Relaxed structures: In4AlPSb4

Films of In4AlPSb4 were cut with (010) or (100) faces. Each has the bulk's composition, and bare surfaces. Indices refer to the conventional cell of the ordered crystal (Imm2). The in-plane lattice was held at the bulk's, and all atoms relaxed.

The (010) surface of In4AlPSb4 (Imm2), 11.2 Å film, relaxed in HSE06:
10
Lattice="6.3028 0 0 0 4.456 0 0 0 21.9128" pbc="T T F"
Sb 4.928 0 6.224
In 3.446 2.228 6.967
In 6.026 0 8.873
Sb 1.469 2.228 8.928
P 4.446 0 10.956
Al 3.211 2.228 10.956
In 6.026 0 13.039
Sb 1.469 2.228 12.985
In 3.446 2.228 14.946
Sb 4.928 0 15.689

The (010) surface of In4AlPSb4 (Imm2), 11.2 Å film, relaxed in PBEsol:
10
Lattice="6.2726 0 0 0 4.4418 0 0 0 21.9128" pbc="T T F"
Sb 4.921 0 6.242
In 3.444 2.221 7.004
In 5.983 0 8.889
Sb 1.45 2.221 8.939
P 4.409 0 10.956
Al 3.2 2.221 10.956
In 5.983 0 13.024
Sb 1.45 2.221 12.974
In 3.444 2.221 14.909
Sb 4.921 0 15.671

The (010) surface of In4AlPSb4 (Imm2), 11.2 Å film, relaxed in r2SCAN:
10
Lattice="6.309 0 0 0 4.4612 0 0 0 21.9128" pbc="T T F"
Sb 4.937 0 6.217
In 3.452 2.231 6.961
In 6.028 0 8.872
Sb 1.47 2.231 8.925
P 4.443 0 10.956
Al 3.214 2.231 10.956
In 6.028 0 13.041
Sb 1.47 2.231 12.988
In 3.452 2.231 14.952
Sb 4.937 0 15.696
